Relaxed structures: Zr2O

In Zr2O, one O atom in 9 was replaced by C or N. All runs used one cell of 27 atoms, in which the atoms and the lattice relaxed.

Zr2O (P-3m1), relaxed in r2SCAN+D3(BJ)-ATM:
{"group": "P-3m1", "cell": {"a": 3.267, "c": 5.185}, "sites": [["O", "1a", 0, 0, 0], ["Zr", "2d", "1/3", "2/3", 0.2584]]}

C substituting for O in Zr2O (P-3m1), 1 in 9, relaxed in r2SCAN:
{"group": "R-3m", "cell": {"a": 9.87, "c": 15.585}, "sites": [["C", "3a", 0, 0, 0], ["O", "6c", 0, 0, 0.3338], ["O", "18f", 0, 0.3329, 0], ["Zr", "18h", 0.1097, 0.2193, 0.9156], ["Zr", "18h", 0.1105, 0.5553, 0.2471], ["Zr", "18h", 0.1106, 0.5553, 0.9158]]}

C substituting for O in Zr2O (P-3m1), 1 in 9, relaxed in PBEsol:
{"group": "R-3m", "cell": {"a": 9.822, "c": 15.358}, "sites": [["C", "3a", 0, 0, 0], ["O", "6c", 0, 0, 0.3342], ["O", "18f", 0, 0.3314, 0], ["Zr", "18h", 0.1098, 0.2197, 0.9162], ["Zr", "18h", 0.1106, 0.5553, 0.9179], ["Zr", "18h", 0.1106, 0.5553, 0.2486]]}

C substituting for O in Zr2O (P-3m1), 1 in 9, relaxed in r2SCAN+D3(BJ)-ATM:
{"group": "R-3m", "cell": {"a": 9.843, "c": 15.547}, "sites": [["C", "3a", 0, 0, 0], ["O", "6c", 0, 0, 0.3339], ["O", "18f", 0, 0.3329, 0], ["Zr", "18h", 0.1097, 0.2194, 0.9155], ["Zr", "18h", 0.1105, 0.5552, 0.247], ["Zr", "18h", 0.1106, 0.5553, 0.9157]]}

C substituting for O in Zr2O (P-3m1), 1 in 9, relaxed in HSE06:
{"group": "R-3m", "cell": {"a": 9.832, "c": 15.507}, "sites": [["C", "3a", 0, 0, 0], ["O", "6c", 0, 0, 0.3338], ["O", "18f", 0, 0.3331, 0], ["Zr", "18h", 0.1096, 0.2192, 0.9157], ["Zr", "18h", 0.1105, 0.5553, 0.2471], ["Zr", "18h", 0.1106, 0.5553, 0.9157]]}

N substituting for O in Zr2O (P-3m1), 1 in 9, relaxed in r2SCAN:
{"group": "R-3m", "cell": {"a": 9.85, "c": 15.549}, "sites": [["N", "3a", 0, 0, 0], ["O", "6c", 0, 0, 0.3335], ["O", "18f", 0, 0.3333, 0], ["Zr", "18h", 0.1095, 0.219, 0.9158], ["Zr", "18h", 0.1105, 0.5553, 0.9147], ["Zr", "18h", 0.111, 0.5555, 0.2474]]}

N substituting for O in Zr2O (P-3m1), 1 in 9, relaxed in PBEsol:
{"group": "R-3m", "cell": {"a": 9.816, "c": 15.298}, "sites": [["N", "3a", 0, 0, 0], ["O", "6c", 0, 0, 0.3336], ["O", "18f", 0, 0.3325, 0], ["Zr", "18h", 0.1095, 0.219, 0.9169], ["Zr", "18h", 0.1105, 0.5553, 0.9167], ["Zr", "18h", 0.1111, 0.5555, 0.2491]]}

N substituting for O in Zr2O (P-3m1), 1 in 9, relaxed in r2SCAN+D3(BJ)-ATM:
{"group": "R-3m", "cell": {"a": 9.823, "c": 15.513}, "sites": [["N", "3a", 0, 0, 0], ["O", "6c", 0, 0, 0.3335], ["O", "18f", 0, 0.3333, 0], ["Zr", "18h", 0.1095, 0.2191, 0.9157], ["Zr", "18h", 0.1106, 0.5553, 0.9146], ["Zr", "18h", 0.111, 0.5555, 0.2473]]}

N substituting for O in Zr2O (P-3m1), 1 in 9, relaxed in HSE06:
{"group": "R-3m", "cell": {"a": 9.808, "c": 15.477}, "sites": [["N", "3a", 0, 0, 0], ["O", "6c", 0, 0, 0.3336], ["O", "18f", 0, 0.3334, 0], ["Zr", "18h", 0.1095, 0.2189, 0.9158], ["Zr", "18h", 0.1105, 0.5552, 0.9145], ["Zr", "18h", 0.1111, 0.5555, 0.2473]]}
